Relaxed structures: Ag2GaAlS4

Biaxial strain was applied to Ag2GaAlS4 in the (001) plane. Positive strain is tensile. The atoms and the rest of the lattice relaxed, so that the only stress is the imposed one.

Ag2GaAlS4 (I-4), relaxed in PBEsol:
{"group": "I-4", "cell": {"a": 5.641, "c": 10.466}, "sites": [["Ag", "2b", 0, 0, 0.5], ["Ag", "2c", 0, 0.5, 0.25], ["Al", "2d", 0, 0.5, 0.75], ["Ga", "2a", 0, 0, 0], ["S", "8g", 0.2156, 0.2513, 0.874]]}

Ag2GaAlS4 (I-4), +0.8% biaxial strain in the (001) plane, relaxed in PBEsol:
{"group": "I-4", "cell": {"a": 5.686, "c": 10.342}, "sites": [["Ag", "2b", 0, 0, 0.5], ["Ag", "2c", 0, 0.5, 0.25], ["Al", "2d", 0, 0.5, 0.75], ["Ga", "2a", 0, 0, 0], ["S", "8g", 0.2151, 0.2513, 0.8739]]}

Ag2GaAlS4 (I-4), +1.6% biaxial strain in the (001) plane, relaxed in PBEsol:
{"group": "I-4", "cell": {"a": 5.731, "c": 10.217}, "sites": [["Ag", "2b", 0, 0, 0.5], ["Ag", "2c", 0, 0.5, 0.25], ["Al", "2d", 0, 0.5, 0.75], ["Ga", "2a", 0, 0, 0], ["S", "8g", 0.2146, 0.2512, 0.8739]]}

Ag2GaAlS4 (I-4), +2.4% biaxial strain in the (001) plane, relaxed in PBEsol:
{"group": "I-4", "cell": {"a": 5.776, "c": 10.091}, "sites": [["Ag", "2b", 0, 0, 0.5], ["Ag", "2c", 0, 0.5, 0.25], ["Al", "2d", 0, 0.5, 0.75], ["Ga", "2a", 0, 0, 0], ["S", "8g", 0.2142, 0.2512, 0.8738]]}

Ag2GaAlS4 (I-4), +2.4% biaxial strain in the (001) plane, other dimensions held, relaxed in PBEsol:
{"group": "I-4", "cell": {"a": 5.776, "c": 10.466}, "sites": [["Ag", "2b", 0, 0, 0.5], ["Ag", "2c", 0, 0.5, 0.25], ["Al", "2d", 0, 0.5, 0.75], ["Ga", "2a", 0, 0, 0], ["S", "8g", 0.2129, 0.2513, 0.8739]]}
